Relaxed structures: Cu2InGaO4

In Cu2InGaO4, every Ga atom was replaced by Al or Sc. Each began in the structure of Cu2InGaO4, and the atoms and the lattice relaxed within its symmetry.

Cu2InGaO4 (P-3m1), relaxed in PBEsol (GPAW):
{"group": "P-3m1", "cell": {"a": 3.138, "c": 11.594}, "sites": [["Cu", "2d", "1/3", "2/3", 0.2577], ["Ga", "1b", 0, 0, 0.5], ["In", "1a", 0, 0, 0], ["O", "2d", "1/3", "2/3", 0.0986], ["O", "2d", "1/3", "2/3", 0.4168]]}

Cu2InGaO4 (P-3m1), relaxed in WC (SIESTA):
{"group": "P-3m1", "cell": {"a": 3.153, "c": 11.593}, "sites": [["Cu", "2d", "1/3", "2/3", 0.2586], ["Ga", "1b", 0, 0, 0.5], ["In", "1a", 0, 0, 0], ["O", "2d", "1/3", "2/3", 0.0998], ["O", "2d", "1/3", "2/3", 0.4177]]}

Cu2InAlO4 (P-3m1), relaxed in WC (SIESTA):
{"group": "P-3m1", "cell": {"a": 3.084, "c": 11.588}, "sites": [["Al", "1b", 0, 0, 0.5], ["Cu", "2d", "1/3", "2/3", 0.2623], ["In", "1a", 0, 0, 0], ["O", "2d", "1/3", "2/3", 0.1032], ["O", "2d", "1/3", "2/3", 0.4222]]}

Cu2InScO4 (P-3m1), relaxed in PBEsol (GPAW):
{"group": "P-3m1", "cell": {"a": 3.246, "c": 11.485}, "sites": [["Cu", "2d", "1/3", "2/3", 0.255], ["In", "1a", 0, 0, 0], ["O", "2d", "1/3", "2/3", 0.0946], ["O", "2d", "1/3", "2/3", 0.4138], ["Sc", "1b", 0, 0, 0.5]]}

Cu2InScO4 (P-3m1), relaxed in WC (SIESTA):
{"group": "P-3m1", "cell": {"a": 3.259, "c": 11.494}, "sites": [["Cu", "2d", "1/3", "2/3", 0.2557], ["In", "1a", 0, 0, 0], ["O", "2d", "1/3", "2/3", 0.0957], ["O", "2d", "1/3", "2/3", 0.4145], ["Sc", "1b", 0, 0, 0.5]]}

Cu2InAlO4 (P-3m1), held on the lattice of Cu2InGaO4, relaxed in PBE (VASP):
{"group": "P-3m1", "cell": {"a": 3.19, "c": 11.675}, "sites": [["Al", "1b", 0, 0, 0.5], ["Cu", "2d", "1/3", "2/3", 0.2613], ["In", "1a", 0, 0, 0], ["O", "2d", "1/3", "2/3", 0.1003], ["O", "2d", "1/3", "2/3", 0.4228]]}

Cu2InAlO4 (P-3m1), held on the lattice of Cu2InGaO4, relaxed in PBEsol (GPAW):
{"group": "P-3m1", "cell": {"a": 3.138, "c": 11.594}, "sites": [["Al", "1b", 0, 0, 0.5], ["Cu", "2d", "1/3", "2/3", 0.261], ["In", "1a", 0, 0, 0], ["O", "2d", "1/3", "2/3", 0.1003], ["O", "2d", "1/3", "2/3", 0.4221]]}

Cu2InAlO4 (P-3m1), held on the lattice of Cu2InGaO4, relaxed in WC (SIESTA):
{"group": "P-3m1", "cell": {"a": 3.153, "c": 11.593}, "sites": [["Al", "1b", 0, 0, 0.5], ["Cu", "2d", "1/3", "2/3", 0.2617], ["In", "1a", 0, 0, 0], ["O", "2d", "1/3", "2/3", 0.1013], ["O", "2d", "1/3", "2/3", 0.4227]]}
